Computed properties of HfZrTi2N4 (Pmm2)

The starting structure is that of ZrN (P6_3/mmc), with 1/2 of the Zr replaced by Ti and 1/4 of the Zr replaced by Hf in one ordered arrangement.

The geometry is from PBEsol (VASP, 520 eV cutoff) under symmetry constraints. Values from the machine-learned potential MACE-MPA-0 follow a separate relaxation.

Computing times, on virtual CPUs of a shared server
Method | k-points | One run
PBEsol (VASP) | 12×7×7 | 4.8 min on 1 CPU
LAK (VASP) | 12×7×7 | 8.5 min on 2 CPUs
MACE-MPA-0 | n/a | under 1 s on 1 CPU
One run is the wall time to compute the 8-atom cell from scratch, at fixed geometry with those k-points, plus any analysis of its bands, orbitals and charges, which differs between methods.

The density of states is a broadened average over interpolated bands, and can be 20% or more from the value at the Fermi level itself.

data_HfZrTi2N4
_symmetry_space_group_name_H-M 'Pmm2'
_symmetry_Int_Tables_number 25
_cell_length_a 3.037
_cell_length_b 5.241
_cell_length_c 5.262
_cell_angle_alpha 90
_cell_angle_beta 90
_cell_angle_gamma 90
loop_
_atom_site_label
_atom_site_fract_x
_atom_site_fract_y
_atom_site_fract_z
N1 0 0.2382 0.9969
N2 0.5 0.2394 0.503
Ti1 0.5 0 0.8331
Ti2 0 0 0.3335
Zr1 0.5 0.5 0.1667
Hf1 0 0.5 0.6668

At 0 K, MACE-MPA-0 finds no imaginary vibration in a supercell of 64 atoms.

Property | PBEsol | MACE-MPA-0
Formation energy (eV/atom) | −1.846 | −1.688
Volume per atom (Å³) | 10.47 | 10.72
Bulk modulus (GPa) | n/a | 252
Density of states at E_F (states/eV per atom) | 0.27 | n/a

It has no band gap in PBEsol.